Relaxed structures: CoGa

Shear strain was applied to CoGa between [001] and [110]. The strain is the decrease of the right angle between them, in hundredths of a radian. Only the atoms relaxed in the strained cells.

CoGa (Pm-3m), relaxed in MS2 (VASP):
{"group": "Pm-3m", "cell": {"a": 2.83}, "sites": [["Co", "1a", 0, 0, 0], ["Ga", "1b", 0.5, 0.5, 0.5]]}

CoGa (Pm-3m), relaxed in optB88-vdW (CP2K):
{"group": "Pm-3m", "cell": {"a": 2.892}, "sites": [["Co", "1a", 0, 0, 0], ["Ga", "1b", 0.5, 0.5, 0.5]]}

CoGa (Pm-3m), +2.25% shear strain between [001] and [110], relaxed in r2SCAN (our DFT code):
{"group": "C2/m", "cell": {"a": 4.022, "b": 4.022, "c": 2.844, "beta": 91.29}, "sites": [["Co", "2a", 0, 0, 0], ["Ga", "2d", 0, 0.5, 0.5]]}

CoGa (Pm-3m), +2.25% shear strain between [001] and [110], relaxed in PBEsol (our DFT code):
{"group": "C2/m", "cell": {"a": 4.016, "b": 4.016, "c": 2.84, "beta": 91.29}, "sites": [["Co", "2a", 0, 0, 0], ["Ga", "2d", 0, 0.5, 0.5]]}

CoGa (Pm-3m), +2.25% shear strain between [001] and [110], relaxed in AM05 (VASP):
{"group": "C2/m", "cell": {"a": 4.012, "b": 4.011, "c": 2.837, "beta": 91.29}, "sites": [["Co", "2a", 0, 0, 0], ["Ga", "2d", 0, 0.5, 0.5]]}

CoGa (Pm-3m), +2.25% shear strain between [001] and [110], relaxed in OFR2 (VASP):
{"group": "C2/m", "cell": {"a": 4.004, "b": 4.004, "c": 2.832, "beta": 91.29}, "sites": [["Co", "2a", 0, 0, 0], ["Ga", "2d", 0, 0.5, 0.5]]}

CoGa (Pm-3m), +2.25% shear strain between [001] and [110], relaxed in MS2 (VASP):
{"group": "C2/m", "cell": {"a": 4.002, "b": 4.002, "c": 2.83, "beta": 91.29}, "sites": [["Co", "2a", 0, 0, 0], ["Ga", "2d", 0, 0.5, 0.5]]}

CoGa (Pm-3m), +2.25% shear strain between [001] and [110], relaxed in HSE06 (our DFT code):
{"group": "C2/m", "cell": {"a": 4.014, "b": 4.014, "c": 2.838, "beta": 91.29}, "sites": [["Co", "2a", 0, 0, 0], ["Ga", "2d", 0, 0.5, 0.5]]}

CoGa (Pm-3m), +2.25% shear strain between [001] and [110], relaxed in optB88-vdW (CP2K):
{"group": "C2/m", "cell": {"a": 4.09, "b": 4.09, "c": 2.892, "beta": 91.29}, "sites": [["Co", "2a", 0, 0, 0], ["Ga", "2d", 0, 0.5, 0.5]]}

CoGa (Pm-3m), +4.5% shear strain between [001] and [110], relaxed in r2SCAN (our DFT code):
{"group": "C2/m", "cell": {"a": 4.023, "b": 4.022, "c": 2.845, "beta": 92.58}, "sites": [["Co", "2a", 0, 0, 0], ["Ga", "2d", 0, 0.5, 0.5]]}

CoGa (Pm-3m), +4.5% shear strain between [001] and [110], relaxed in PBEsol (our DFT code):
{"group": "C2/m", "cell": {"a": 4.017, "b": 4.016, "c": 2.84, "beta": 92.58}, "sites": [["Co", "2a", 0, 0, 0], ["Ga", "2d", 0, 0.5, 0.5]]}

CoGa (Pm-3m), +4.5% shear strain between [001] and [110], relaxed in AM05 (VASP):
{"group": "C2/m", "cell": {"a": 4.012, "b": 4.011, "c": 2.837, "beta": 92.58}, "sites": [["Co", "2a", 0, 0, 0], ["Ga", "2d", 0, 0.5, 0.5]]}

CoGa (Pm-3m), +4.5% shear strain between [001] and [110], relaxed in OFR2 (VASP):
{"group": "C2/m", "cell": {"a": 4.005, "b": 4.004, "c": 2.832, "beta": 92.58}, "sites": [["Co", "2a", 0, 0, 0], ["Ga", "2d", 0, 0.5, 0.5]]}

CoGa (Pm-3m), +4.5% shear strain between [001] and [110], relaxed in MS2 (VASP):
{"group": "C2/m", "cell": {"a": 4.003, "b": 4.002, "c": 2.831, "beta": 92.58}, "sites": [["Co", "2a", 0, 0, 0], ["Ga", "2d", 0, 0.5, 0.5]]}

CoGa (Pm-3m), +4.5% shear strain between [001] and [110], relaxed in HSE06 (our DFT code):
{"group": "C2/m", "cell": {"a": 4.015, "b": 4.014, "c": 2.839, "beta": 92.58}, "sites": [["Co", "2a", 0, 0, 0], ["Ga", "2d", 0, 0.5, 0.5]]}

CoGa (Pm-3m), +4.5% shear strain between [001] and [110], relaxed in optB88-vdW (CP2K):
{"group": "C2/m", "cell": {"a": 4.091, "b": 4.09, "c": 2.893, "beta": 92.58}, "sites": [["Co", "2a", 0, 0, 0], ["Ga", "2d", 0, 0.5, 0.5]]}

CoGa (Pm-3m), +6.75% shear strain between [001] and [110], relaxed in r2SCAN (our DFT code):
{"group": "C2/m", "cell": {"a": 4.024, "b": 4.022, "c": 2.846, "beta": 93.87}, "sites": [["Co", "2a", 0, 0, 0], ["Ga", "2d", 0, 0.5, 0.5]]}

CoGa (Pm-3m), +6.75% shear strain between [001] and [110], relaxed in PBEsol (our DFT code):
{"group": "C2/m", "cell": {"a": 4.018, "b": 4.016, "c": 2.841, "beta": 93.87}, "sites": [["Co", "2a", 0, 0, 0], ["Ga", "2d", 0, 0.5, 0.5]]}

CoGa (Pm-3m), +6.75% shear strain between [001] and [110], relaxed in AM05 (VASP):
{"group": "C2/m", "cell": {"a": 4.014, "b": 4.011, "c": 2.838, "beta": 93.87}, "sites": [["Co", "2a", 0, 0, 0], ["Ga", "2d", 0, 0.5, 0.5]]}

CoGa (Pm-3m), +6.75% shear strain between [001] and [110], relaxed in OFR2 (VASP):
{"group": "C2/m", "cell": {"a": 4.006, "b": 4.004, "c": 2.833, "beta": 93.87}, "sites": [["Co", "2a", 0, 0, 0], ["Ga", "2d", 0, 0.5, 0.5]]}

CoGa (Pm-3m), +6.75% shear strain between [001] and [110], relaxed in MS2 (VASP):
{"group": "C2/m", "cell": {"a": 4.004, "b": 4.002, "c": 2.832, "beta": 93.87}, "sites": [["Co", "2a", 0, 0, 0], ["Ga", "2d", 0, 0.5, 0.5]]}

CoGa (Pm-3m), +6.75% shear strain between [001] and [110], relaxed in HSE06 (our DFT code):
{"group": "C2/m", "cell": {"a": 4.016, "b": 4.014, "c": 2.84, "beta": 93.87}, "sites": [["Co", "2a", 0, 0, 0], ["Ga", "2d", 0, 0.5, 0.5]]}

CoGa (Pm-3m), +6.75% shear strain between [001] and [110], relaxed in optB88-vdW (CP2K):
{"group": "C2/m", "cell": {"a": 4.092, "b": 4.09, "c": 2.894, "beta": 93.87}, "sites": [["Co", "2a", 0, 0, 0], ["Ga", "2d", 0, 0.5, 0.5]]}
